Relaxed structures: Mg2Zn3O5

The amount of Al in Mg2Zn3O5 was varied, by putting it in place of one Zn atom (site 3 of 3) in cells of 30 and 20 atoms. In each cell the atoms and the lattice relaxed.

Mg2Zn3O5 (R3m), relaxed in PBEsol (VASP):
{"group": "R3m", "cell": {"a": 3.232, "c": 39.31}, "sites": [["Mg", "3a", 0, 0, 0.5994], ["Mg", "3a", 0, 0, 0.7994], ["O", "3a", 0, 0, 0.0502], ["O", "3a", 0, 0, 0.2504], ["O", "3a", 0, 0, 0.4505], ["O", "3a", 0, 0, 0.6497], ["O", "3a", 0, 0, 0.8497], ["Zn", "3a", 0, 0, 0], ["Zn", "3a", 0, 0, 0.2003], ["Zn", "3a", 0, 0, 0.4003]]}

Al substituting for Zn (site 3 of 3) in Mg2Zn3O5 (R3m), 11.1% Al, relaxed in PBEsol (VASP):
30
Lattice="0.0007 5.5983 0.0006 4.8494 2.7998 0.0012 -1.6188 -0.9346 -13.0993" pbc="T T T"
O -0.139 1.785 -11.057
O 3.231 2.025 -11.057
O 1.753 4.585 -11.057
Zn 1.615 0.932 -10.474
Zn -0.001 3.731 -10.474
Al 3.231 3.732 -10.47
O 3.231 3.731 -8.668
O 1.615 0.932 -8.503
O -0.001 3.731 -8.503
Mg 1.61 2.796 -7.879
Mg 0.003 5.595 -7.879
Mg 3.232 5.603 -7.878
O -0.015 0.008 -5.924
O 1.628 2.806 -5.923
O 3.233 5.582 -5.922
Zn 0.009 1.871 -5.221
Zn 1.606 4.67 -5.225
Zn 3.232 7.453 -5.224
O 0.002 1.867 -3.251
O 1.614 4.666 -3.257
O 3.233 7.462 -3.256
Mg 0 3.734 -2.639
Mg 3.231 3.731 -2.646
Mg 1.619 6.53 -2.638
O 3.225 3.728 -0.653
O 0.001 3.742 -0.648
O 1.626 6.527 -0.647
Zn 0 0.007 -0.007
Zn 1.613 2.797 -0.006
Zn 3.239 5.595 -0.006

Al substituting for Zn (site 3 of 3) in Mg2Zn3O5 (R3m), 16.7% Al, relaxed in PBEsol (VASP):
20
Lattice="1.6119 2.792 0 -1.6119 2.792 0 1.6119 -0.9307 26.5312" pbc="T T T"
O 1.612 2.792 2.453
Al 0 1.861 2.759
O 0 1.861 4.579
Mg 0 3.723 5.358
O 0 3.723 7.28
Zn 1.612 2.792 8.031
O 1.612 2.792 9.976
Mg 0 1.861 10.629
O 0 1.861 12.592
Zn 1.612 0.931 13.285
O 1.612 0.931 15.251
Zn 1.612 2.792 15.919
O 1.612 2.792 17.895
Mg 0 1.861 18.507
O 0 1.861 20.49
Zn 1.612 0.931 21.161
O 1.612 0.931 23.146
Mg 1.612 2.792 23.74
O 1.612 2.792 25.75
Zn 0 1.861 26.41
